Relaxed structures: LiCa2RuO6

One point defect at a time was put into LiCa2RuO6: O vacancy (site 3 of 3); Ca vacancy; Li-on-Ru antisite. The perfect cell has 40 atoms. Its lattice was held, and the atoms relaxed.

LiCa2RuO6 (P21/c), spin-polarized, relaxed in r2SCAN:
{"group": "P2_1/c", "cell": {"a": 5.328, "b": 5.583, "c": 9.185, "beta": 124.93}, "sites": [["Ca", "4e", 0.2316, 0.0663, 0.7469], ["Li", "2a", 0, 0, 0], ["O", "4e", 0.1666, 0.186, 0.4557], ["O", "4e", 0.271, 0.7183, 0.4514], ["O", "4e", 0.3494, 0.0247, 0.2595], ["Ru", "2d", 0.5, 0, 0.5]]}

LiCa2RuO6 (P21/c), spin-polarized, relaxed in PBEsol:
{"group": "P2_1/c", "cell": {"a": 5.296, "b": 5.567, "c": 9.144, "beta": 124.96}, "sites": [["Ca", "4e", 0.2316, 0.0673, 0.7471], ["Li", "2a", 0, 0, 0], ["O", "4e", 0.1648, 0.1858, 0.4553], ["O", "4e", 0.2691, 0.717, 0.45], ["O", "4e", 0.35, 0.0259, 0.2588], ["Ru", "2d", 0.5, 0, 0.5]]}

A neutral Ca vacancy in LiCa2RuO6 (P21/c), 40-atom cell, spin-polarized, relaxed in r2SCAN:
39
Lattice="5.3282 5.5831 0.0033 -5.3282 5.5831 -0.0033 -5.2641 0 7.5264" pbc="T T T"
Ru 2.595 2.847 0.03
Li -0.005 5.516 0.014
Ru -2.555 2.829 0.051
O -1.135 1.778 0.288
O -1.773 4.444 0.344
O 3.621 4.424 0.334
O -1.164 7.34 0.322
O -3.104 2.675 1.813
O -3.053 8.335 1.78
Ca -0.067 8.731 1.838
O -4.823 5.43 1.945
Ca 2.726 5.94 1.902
Ca -2.58 6.007 1.915
O 0.449 5.368 1.977
O -0.914 7.123 3.37
O -1.513 10.088 3.403
O -1.57 4.595 3.515
O -6.33 7.058 3.458
Ru 0.017 5.455 3.715
Ru -5.315 5.601 3.737
Li -2.577 2.795 3.751
Li -2.617 8.364 3.791
O -3.763 0.982 4.043
O -4.342 4.027 4.101
O -3.767 6.634 4.078
O -4.345 9.588 4.212
O -0.411 5.749 5.547
Ca -5.189 2.404 5.551
Ca -8.033 5.239 5.637
Ca -2.678 5.264 5.649
O -5.73 5.661 5.582
O -2.124 8.527 5.739
O -2.084 2.94 5.754
Ca -5.173 7.937 5.779
O -4.108 3.863 7.081
O -3.551 6.814 7.228
O -8.929 6.853 7.164
O -4.114 9.379 7.199
Li -5.25 11.137 7.5

A neutral Ca vacancy in LiCa2RuO6 (P21/c), 40-atom cell, spin-polarized, relaxed in PBEsol (doubtful):
39
Lattice="5.2963 5.5672 -0.0006 -5.2963 5.5672 0.0006 -5.2379 0 7.4947" pbc="T T T"
Ru -2.551 2.819 0.04
Ru 2.596 2.835 0.028
Li -0.001 5.492 0.019
O -1.117 1.778 0.289
O -1.766 4.437 0.339
O 3.612 4.407 0.349
O -1.138 7.319 0.322
O -3.095 2.66 1.808
O -3.04 8.297 1.788
Ca -0.061 8.707 1.834
O -4.794 5.411 1.938
Ca 2.705 5.936 1.89
Ca -2.56 5.99 1.908
O 0.452 5.355 1.959
O -0.917 7.117 3.35
O -1.004 1.476 3.439
O -1.513 10.061 3.384
O -1.573 4.59 3.501
Li -2.561 2.79 3.732
Ru 0.017 5.459 3.703
Ru -5.291 5.576 3.727
Li -2.62 8.343 3.765
O -3.733 0.992 4.033
O -4.318 4.001 4.093
O -3.749 6.608 4.066
O -4.32 9.561 4.201
Ca -5.162 2.396 5.546
O -0.415 5.743 5.538
Ca -8.005 5.218 5.619
Ca -2.657 5.231 5.616
O -5.71 5.643 5.563
O -2.068 2.933 5.716
Ca -5.147 7.913 5.739
O -2.117 8.512 5.695
O -4.085 3.852 7.056
O -8.873 6.825 7.14
O -3.534 6.783 7.176
O -4.116 9.349 7.164
Li -5.226 11.115 7.474

A neutral Li-on-Ru antisite in LiCa2RuO6 (P21/c), 40-atom cell, spin-polarized, relaxed in r2SCAN:
{"group": "P-1", "cell": {"a": 7.718, "b": 7.718, "c": 9.185, "alpha": 113.29, "beta": 113.29, "gamma": 92.68}, "sites": [["Ca", "2i", 0.1043, 0.1527, 0.7491], ["Ca", "2i", 0.1243, 0.6983, 0.7599], ["Ca", "2i", 0.4073, 0.8442, 0.2378], ["Ca", "2i", 0.4297, 0.3313, 0.2347], ["Li", "1a", 0, 0, 0], ["Li", "1d", 0.5, 0, 0], ["Li", "1e", 0.5, 0.5, 0], ["Li", "2i", 0.2329, 0.7447, 0.4868], ["O", "2i", 0.0074, 0.1737, 0.462], ["O", "2i", 0.039, 0.5755, 0.2318], ["O", "2i", 0.0716, 0.7605, 0.0535], ["O", "2i", 0.1662, 0.1947, 0.2566], ["O", "2i", 0.219, 0.5023, 0.5407], ["O", "2i", 0.2393, 0.0393, 0.9528], ["O", "2i", 0.2567, 0.483, 0.0625], ["O", "2i", 0.2793, 0.9971, 0.4459], ["O", "2i", 0.3479, 0.3262, 0.7364], ["O", "2i", 0.3853, 0.9165, 0.7475], ["O", "2i", 0.4291, 0.7172, 0.9624], ["O", "2i", 0.4867, 0.6767, 0.4623], ["Ru", "1c", 0, 0.5, 0], ["Ru", "2i", 0.2584, 0.2534, 0.4944]]}

A neutral Li-on-Ru antisite in LiCa2RuO6 (P21/c), 40-atom cell, spin-polarized, relaxed in PBEsol:
{"group": "P-1", "cell": {"a": 7.684, "b": 7.684, "c": 9.144, "alpha": 113.26, "beta": 113.26, "gamma": 92.86}, "sites": [["Ca", "2i", 0.1036, 0.1525, 0.7502], ["Ca", "2i", 0.1163, 0.6948, 0.7528], ["Ca", "2i", 0.4016, 0.8506, 0.2222], ["Ca", "2i", 0.4328, 0.3335, 0.2313], ["Li", "1a", 0, 0, 0], ["Li", "1d", 0.5, 0, 0], ["Li", "1e", 0.5, 0.5, 0], ["Li", "2i", 0.2336, 0.7443, 0.4856], ["O", "2i", 0.0105, 0.1697, 0.4634], ["O", "2i", 0.0399, 0.5762, 0.2326], ["O", "2i", 0.0648, 0.7612, 0.0516], ["O", "2i", 0.172, 0.1878, 0.2559], ["O", "2i", 0.2182, 0.4949, 0.5401], ["O", "2i", 0.2346, 0.0342, 0.9514], ["O", "2i", 0.2601, 0.4891, 0.0632], ["O", "2i", 0.2833, 0.9912, 0.4428], ["O", "2i", 0.3534, 0.3147, 0.7362], ["O", "2i", 0.3805, 0.9044, 0.7459], ["O", "2i", 0.411, 0.7071, 0.9479], ["O", "2i", 0.4824, 0.6718, 0.4596], ["Ru", "1c", 0, 0.5, 0], ["Ru", "2i", 0.2645, 0.2486, 0.4955]]}
